Crystal record: Cs2SrPbBi2 (P-4m2)

This crystal was built from Cs2SrMgBi2 (P-4m2) by replacing Mg by Pb.

Structure relaxed by r2SCAN in our DFT code. Relaxed separately: the hybrid HSE06 (our DFT code), PBEsol (our DFT code) and the machine-learned potential SevenNet-l3i5.

Computing times, on virtual CPUs of a shared AMD EPYC server
Method | k-points | One run
r2SCAN (our DFT code) | 7×7×4 | 61 s on 1 CPU
r2SCAN (VASP) | 7×7×4 | not given
PBEsol (our DFT code) | 7×7×4 | 39 s on 1 CPU
TASK (VASP) | 7×7×4 | not given
LAK (VASP) | 7×7×4 | not given
HSE12 (our DFT code) | 7×7×4 | 2 min on 6 CPUs
HSE06 (our DFT code) | 7×7×4 | 2.2 min on 6 CPUs
SevenNet-l3i5 | n/a | under 1 s on 1 CPU
One run is the wall time to compute the 6-atom cell from scratch, at fixed geometry with those k-points, plus any analysis of its bands, orbitals and charges, which differs between methods.

HSE06 tends to make a metal's bands too wide and its moments too large, so a GGA is often nearer to measurement. The density of states is a broadened average over interpolated bands, and can be 20% or more from the value at the Fermi level itself.

The crystal is tetragonal (P-4m2). Its primitive cell in fractional coordinates:
a, b, c = 5.629, 5.629, 9.05 Å; α, β, γ = 90°, 90°, 90°
Pb 0.5 0.5 0
Sr 0 0 0
Cs 0 0.5 0.3534
Cs 0.5 0 0.6466
Bi 0 0.5 0.8007
Bi 0.5 0 0.1993

Property | r2SCAN | HSE06 | PBEsol | SevenNet-l3i5
Formation energy (eV/atom) | −0.658 | −0.574 | −0.523 | −0.575
Volume per atom (Å³) | 47.80 | 48.01 | 45.62 | 48.35
Bulk modulus (GPa) | n/a | 15 | 16 | n/a
Density of states at E_F (states/eV per atom) | 0.23 | 0.21 | 0.25 | n/a
Shear modulus (GPa) | n/a | 5 | 5 | n/a
Debye temperature from elasticity (K) | n/a | 85 | 86 | n/a
Highest phonon at Γ (cm⁻¹) | 124 | 124 | 126 | 92

It has no band gap in r2SCAN, and the states at the Fermi level are mainly Bi p and Pb p. It has none in HSE12 or HSE06 either.

At 0 K, r2SCAN finds no imaginary vibration at the zone centre, though SevenNet-l3i5 finds almost no stiffness against one strain.